Relaxed structures: Ba2Nb5O9

In Ba2Nb5O9, one Ba atom in 4 was replaced by Na, Sc or Lu. All runs used one cell of 32 atoms, in which the atoms and the lattice relaxed.

Na substituting for Ba in Ba2Nb5O9 (P4/mmm), 1 in 4, relaxed in r2SCAN:
{"group": "I4mm", "cell": {"a": 5.878, "c": 24.454}, "sites": [["Ba", "2a", 0, 0, 0.4173], ["Ba", "2a", 0, 0, 0.5832], ["Ba", "2a", 0, 0, 0.9192], ["Na", "2a", 0, 0, 0.0905], ["Nb", "4b", 0, 0.5, 0.0015], ["Nb", "4b", 0, 0.5, 0.1666], ["Nb", "4b", 0, 0.5, 0.3319], ["Nb", "8c", 0.2499, 0.2499, 0.2493], ["O", "2a", 0, 0, 0.2497], ["O", "2a", 0, 0, 0.7494], ["O", "4b", 0, 0.5, 0.0802], ["O", "4b", 0, 0.5, 0.4196], ["O", "8c", 0.2479, 0.2479, 0.4994], ["O", "8c", 0.2497, 0.2497, 0.6631], ["O", "8c", 0.2499, 0.2499, 0.836]]}

Na substituting for Ba in Ba2Nb5O9 (P4/mmm), 1 in 4, relaxed in PBEsol:
{"group": "I4mm", "cell": {"a": 5.844, "c": 24.313}, "sites": [["Ba", "2a", 0, 0, 0.4174], ["Ba", "2a", 0, 0, 0.5833], ["Ba", "2a", 0, 0, 0.9192], ["Na", "2a", 0, 0, 0.0885], ["Nb", "4b", 0, 0.5, 0.0013], ["Nb", "4b", 0, 0.5, 0.1663], ["Nb", "4b", 0, 0.5, 0.3325], ["Nb", "8c", 0.2499, 0.2499, 0.2494], ["O", "2a", 0, 0, 0.2497], ["O", "2a", 0, 0, 0.7496], ["O", "4b", 0, 0.5, 0.0806], ["O", "4b", 0, 0.5, 0.4191], ["O", "8c", 0.248, 0.248, 0.4993], ["O", "8c", 0.2493, 0.2493, 0.6632], ["O", "8c", 0.2499, 0.2499, 0.8362]]}

Na substituting for Ba in Ba2Nb5O9 (P4/mmm), 1 in 4, relaxed in r2SCAN+SOC:
{"group": "I4mm", "cell": {"a": 5.878, "c": 24.454}, "sites": [["Ba", "2a", 0, 0, 0.4173], ["Ba", "2a", 0, 0, 0.5832], ["Ba", "2a", 0, 0, 0.9192], ["Na", "2a", 0, 0, 0.0904], ["Nb", "4b", 0, 0.5, 0.0015], ["Nb", "4b", 0, 0.5, 0.1666], ["Nb", "4b", 0, 0.5, 0.3319], ["Nb", "8c", 0.2499, 0.2499, 0.2493], ["O", "2a", 0, 0, 0.2497], ["O", "2a", 0, 0, 0.7494], ["O", "4b", 0, 0.5, 0.0802], ["O", "4b", 0, 0.5, 0.4196], ["O", "8c", 0.2479, 0.2479, 0.4994], ["O", "8c", 0.2497, 0.2497, 0.6631], ["O", "8c", 0.2499, 0.2499, 0.836]]}

Sc substituting for Ba in Ba2Nb5O9 (P4/mmm), 1 in 4, relaxed in r2SCAN:
{"group": "I4mm", "cell": {"a": 5.915, "c": 24.371}, "sites": [["Ba", "2a", 0, 0, 0.4167], ["Ba", "2a", 0, 0, 0.5795], ["Ba", "2a", 0, 0, 0.9203], ["Nb", "4b", 0, 0.5, 0.0001], ["Nb", "4b", 0, 0.5, 0.1658], ["Nb", "4b", 0, 0.5, 0.3306], ["Nb", "8c", 0.2487, 0.2487, 0.7496], ["O", "2a", 0, 0, 0.2418], ["O", "2a", 0, 0, 0.7458], ["O", "4b", 0, 0.5, 0.0797], ["O", "4b", 0, 0.5, 0.4186], ["O", "8c", 0.2426, 0.2426, 0.1607], ["O", "8c", 0.2462, 0.2462, 0.4982], ["O", "8c", 0.2494, 0.2494, 0.335], ["Sc", "2a", 0, 0, 0.1324]]}

Sc substituting for Ba in Ba2Nb5O9 (P4/mmm), 1 in 4, relaxed in PBEsol:
{"group": "I4mm", "cell": {"a": 5.883, "c": 24.26}, "sites": [["Ba", "2a", 0, 0, 0.4169], ["Ba", "2a", 0, 0, 0.5788], ["Ba", "2a", 0, 0, 0.9207], ["Nb", "4b", 0, 0.5, 0.1647], ["Nb", "4b", 0, 0.5, 0.3311], ["Nb", "4b", 0, 0.5, 0.4998], ["Nb", "8c", 0.2479, 0.2479, 0.7496], ["O", "2a", 0, 0, 0.2391], ["O", "2a", 0, 0, 0.7463], ["O", "4b", 0, 0.5, 0.0795], ["O", "4b", 0, 0.5, 0.4177], ["O", "8c", 0.2457, 0.2457, 0.4974], ["O", "8c", 0.2491, 0.2491, 0.335], ["O", "8c", 0.2492, 0.2492, 0.1611], ["Sc", "2a", 0, 0, 0.1407]]}

Sc substituting for Ba in Ba2Nb5O9 (P4/mmm), 1 in 4, relaxed in r2SCAN+SOC:
{"group": "I4mm", "cell": {"a": 5.915, "c": 24.371}, "sites": [["Ba", "2a", 0, 0, 0.4167], ["Ba", "2a", 0, 0, 0.5795], ["Ba", "2a", 0, 0, 0.9203], ["Nb", "4b", 0, 0.5, 0.0001], ["Nb", "4b", 0, 0.5, 0.1658], ["Nb", "4b", 0, 0.5, 0.3306], ["Nb", "8c", 0.2487, 0.2487, 0.7496], ["O", "2a", 0, 0, 0.2419], ["O", "2a", 0, 0, 0.7458], ["O", "4b", 0, 0.5, 0.0797], ["O", "4b", 0, 0.5, 0.4186], ["O", "8c", 0.2426, 0.2426, 0.1607], ["O", "8c", 0.2462, 0.2462, 0.4982], ["O", "8c", 0.2494, 0.2494, 0.335], ["Sc", "2a", 0, 0, 0.1323]]}

Lu substituting for Ba in Ba2Nb5O9 (P4/mmm), 1 in 4, relaxed in r2SCAN:
{"group": "I4mm", "cell": {"a": 5.918, "c": 24.224}, "sites": [["Ba", "2a", 0, 0, 0.4157], ["Ba", "2a", 0, 0, 0.5815], ["Ba", "2a", 0, 0, 0.9183], ["Lu", "2a", 0, 0, 0.1126], ["Nb", "4b", 0, 0.5, 0.0007], ["Nb", "4b", 0, 0.5, 0.1679], ["Nb", "4b", 0, 0.5, 0.3307], ["Nb", "8c", 0.2495, 0.2495, 0.7489], ["O", "2a", 0, 0, 0.2493], ["O", "2a", 0, 0, 0.7479], ["O", "4b", 0, 0.5, 0.0812], ["O", "4b", 0, 0.5, 0.4195], ["O", "8c", 0.2335, 0.2335, 0.1589], ["O", "8c", 0.2491, 0.2491, 0.5007], ["O", "8c", 0.2499, 0.2499, 0.3352]]}

Lu substituting for Ba in Ba2Nb5O9 (P4/mmm), 1 in 4, relaxed in PBEsol:
{"group": "I4mm", "cell": {"a": 5.877, "c": 24.115}, "sites": [["Ba", "2a", 0, 0, 0.4158], ["Ba", "2a", 0, 0, 0.5809], ["Ba", "2a", 0, 0, 0.9186], ["Lu", "2a", 0, 0, 0.113], ["Nb", "4b", 0, 0.5, 0.0004], ["Nb", "4b", 0, 0.5, 0.1674], ["Nb", "4b", 0, 0.5, 0.3314], ["Nb", "8c", 0.2496, 0.2496, 0.7489], ["O", "2a", 0, 0, 0.2497], ["O", "2a", 0, 0, 0.7489], ["O", "4b", 0, 0.5, 0.0814], ["O", "4b", 0, 0.5, 0.4189], ["O", "8c", 0.2348, 0.2348, 0.159], ["O", "8c", 0.2489, 0.2489, 0.5002], ["O", "8c", 0.25, 0.25, 0.3353]]}

Lu substituting for Ba in Ba2Nb5O9 (P4/mmm), 1 in 4, relaxed in r2SCAN+SOC:
{"group": "I4mm", "cell": {"a": 5.918, "c": 24.226}, "sites": [["Ba", "2a", 0, 0, 0.4157], ["Ba", "2a", 0, 0, 0.5815], ["Ba", "2a", 0, 0, 0.9183], ["Lu", "2a", 0, 0, 0.1128], ["Nb", "4b", 0, 0.5, 0.0007], ["Nb", "4b", 0, 0.5, 0.1679], ["Nb", "4b", 0, 0.5, 0.3307], ["Nb", "8c", 0.2495, 0.2495, 0.7489], ["O", "2a", 0, 0, 0.2493], ["O", "2a", 0, 0, 0.7479], ["O", "4b", 0, 0.5, 0.0812], ["O", "4b", 0, 0.5, 0.4195], ["O", "8c", 0.2335, 0.2335, 0.1589], ["O", "8c", 0.2491, 0.2491, 0.5006], ["O", "8c", 0.2499, 0.2499, 0.3352]]}
